Relaxed structures from a DFT study of Ge (Fd-3m) with C on 0.781% of the Ge sites (3.4×10²⁰ cm⁻³); periodic array of neutral dopants, at the undoped r2SCAN lattice

They can include metastable forms, forms that only their symmetry keeps from distorting, and reference structures, such as a clean host or a free molecule. Many lattices were held, and may come from another functional.

A doped cell (1 C and 127 Ge atoms), relaxed in r2SCAN on the undoped crystal's lattice:
128
Lattice="0 11.353 11.353 11.353 0 11.353 11.353 11.353 0" pbc="T T T"
Ge 0.646 0.72 0.646
Ge 9.214 9.288 0.646
Ge 3.548 3.549 0.711
Ge 6.385 6.386 0.711
Ge 3.548 0.705 3.548
Ge 0.711 3.549 3.548
Ge 6.385 3.549 3.547
Ge 3.548 6.386 3.548
Ge 9.229 6.386 3.548
Ge 6.385 9.223 3.548
Ge 12.06 9.227 3.544
Ge 9.224 12.063 3.541
Ge 4.966 4.968 4.966
Ge 7.806 7.805 4.967
Ge 10.642 10.645 4.966
Ge 13.482 13.48 4.967
Ge 6.45 0.72 6.45
Ge 3.547 3.549 6.385
Ge 9.214 3.484 6.45
Ge 0.711 6.386 6.385
Ge 6.385 6.386 6.385
Ge 12.06 6.382 6.389
Ge 3.548 9.223 6.385
Ge 9.225 9.225 6.387
Ge 14.905 9.227 6.389
Ge 6.387 12.063 6.387
Ge 12.062 12.062 6.387
Ge 9.224 14.9 6.387
Ge 7.801 4.965 7.801
Ge 4.967 7.805 7.806
Ge 10.642 7.804 7.807
Ge 7.806 10.644 7.806
Ge 13.483 10.645 7.807
Ge 10.643 13.481 7.806
Ge 16.322 13.486 7.801
Ge 13.482 16.32 7.806
C 9.224 0.71 9.224
Ge 6.45 3.484 9.214
Ge 11.999 3.484 9.235
Ge 3.548 6.386 9.229
Ge 9.224 6.379 9.224
Ge 14.901 6.386 9.22
Ge 6.387 9.225 9.225
Ge 12.062 9.225 9.224
Ge 0.646 9.288 9.214
Ge 17.803 9.288 9.235
Ge 3.541 12.063 9.224
Ge 9.224 12.063 9.224
Ge 14.907 12.063 9.224
Ge 6.387 14.9 9.224
Ge 12.062 14.9 9.225
Ge 9.224 17.746 9.224
Ge 19.353 13.287 10.449
Ge 10.647 4.965 10.647
Ge 7.807 7.804 10.642
Ge 13.482 7.805 10.642
Ge 4.966 10.645 10.642
Ge 10.643 10.644 10.643
Ge 16.322 10.639 10.647
Ge 7.806 13.481 10.643
Ge 13.483 13.48 10.642
Ge 10.642 16.321 10.642
Ge 16.352 16.287 10.641
Ge 13.449 19.191 10.641
Ge 9.235 3.484 11.999
Ge 17.803 12.052 11.999
Ge 6.389 6.382 12.06
Ge 12.064 6.386 12.064
Ge 3.544 9.227 12.06
Ge 9.224 9.225 12.062
Ge 14.9 9.223 12.064
Ge 6.387 12.062 12.062
Ge 12.062 12.063 12.062
Ge 9.225 14.9 12.062
Ge 14.905 14.898 12.06
Ge 12.06 17.743 12.06
Ge 16.352 13.479 13.449
Ge 19.16 16.287 13.449
Ge 10.641 19.191 13.449
Ge 13.449 21.999 13.449
Ge 13.482 4.968 13.482
Ge 10.642 7.805 13.482
Ge 16.319 7.805 13.482
Ge 7.807 10.645 13.483
Ge 13.482 10.645 13.482
Ge 19.154 10.639 13.479
Ge 4.967 13.48 13.482
Ge 10.642 13.48 13.483
Ge 22 13.486 13.479
Ge 7.806 16.32 13.482
Ge 13.482 16.32 13.482
Ge 16.32 19.158 13.482
Ge 9.22 6.386 14.901
Ge 6.389 9.227 14.905
Ge 12.064 9.223 14.9
Ge 9.224 12.063 14.907
Ge 14.901 12.067 14.901
Ge 12.06 14.898 14.905
Ge 17.742 14.898 14.897
Ge 14.901 17.739 14.901
Ge 13.482 7.805 16.319
Ge 10.647 10.639 16.322
Ge 16.32 10.645 16.32
Ge 7.801 13.486 16.322
Ge 19.16 13.48 16.319
Ge 16.32 16.32 16.32
Ge 21.995 16.32 16.32
Ge 13.482 19.158 16.32
Ge 13.449 13.479 16.352
Ge 10.641 16.287 16.352
Ge 19.16 19.191 16.352
Ge 16.352 21.999 16.352
Ge 14.897 14.898 17.742
Ge 17.742 17.743 17.742
Ge 9.235 9.288 17.803
Ge 11.999 12.052 17.803
Ge 13.479 10.639 19.154
Ge 16.319 13.48 19.16
Ge 13.449 16.287 19.16
Ge 19.16 16.321 19.16
Ge 16.352 19.191 19.16
Ge 22 19.161 19.154
Ge 10.449 13.287 19.353
Ge 19.353 22.191 19.353
Ge 21.802 22.191 21.802
Ge 13.479 13.486 22
Ge 16.32 16.32 21.995
Ge 19.154 19.161 22
